Relaxed structures: TiMoCoAl5

One point defect at a time was put into TiMoCoAl5: Al vacancy (next to 8 Al and 4 Mo); Co-on-Al antisite (next to 8 Al and 4 Mo); Ti vacancy. The perfect cell has 32 atoms. Its lattice was held, and the atoms relaxed.

A neutral Al vacancy (next to 8 Al and 4 Mo) in TiMoCoAl5 (P4/mmm), 32-atom cell, relaxed in PBE (VASP):
{"group": "I4/mmm", "cell": {"a": 7.491, "c": 16.767}, "sites": [["Al", "2b", 0, 0, 0.5], ["Al", "4c", 0, 0.5, 0], ["Al", "16n", 0, 0.2471, 0.124], ["Al", "16n", 0, 0.2505, 0.3713], ["Co", "8f", 0.25, 0.25, 0.25], ["Mo", "8h", 0.2464, 0.2464, 0.5], ["Ti", "4d", 0, 0.5, 0.25], ["Ti", "4e", 0, 0, 0.2484]]}

A neutral Co-on-Al antisite (next to 8 Al and 4 Mo) in TiMoCoAl5 (P4/mmm), 32-atom cell, spin-polarized, relaxed in PBE (VASP):
{"group": "I4/mmm", "cell": {"a": 7.491, "c": 16.767}, "sites": [["Al", "2b", 0, 0, 0.5], ["Al", "4c", 0, 0.5, 0], ["Al", "16n", 0, 0.2475, 0.1249], ["Al", "16n", 0, 0.2499, 0.3714], ["Co", "2a", 0, 0, 0], ["Co", "8f", 0.25, 0.25, 0.25], ["Mo", "8h", 0.2467, 0.2467, 0.5], ["Ti", "4d", 0, 0.5, 0.25], ["Ti", "4e", 0, 0, 0.2492]]}

A neutral Ti vacancy in TiMoCoAl5 (P4/mmm), 32-atom cell, relaxed in PBE (VASP):
{"group": "I4/mmm", "cell": {"a": 7.491, "c": 16.767}, "sites": [["Al", "4d", 0, 0.5, 0.25], ["Al", "4e", 0, 0, 0.2578], ["Al", "16n", 0, 0.2479, 0.3852], ["Al", "16n", 0, 0.2509, 0.1218], ["Co", "8h", 0.2425, 0.2425, 0], ["Mo", "8f", 0.25, 0.25, 0.25], ["Ti", "2a", 0, 0, 0], ["Ti", "4c", 0, 0.5, 0]]}
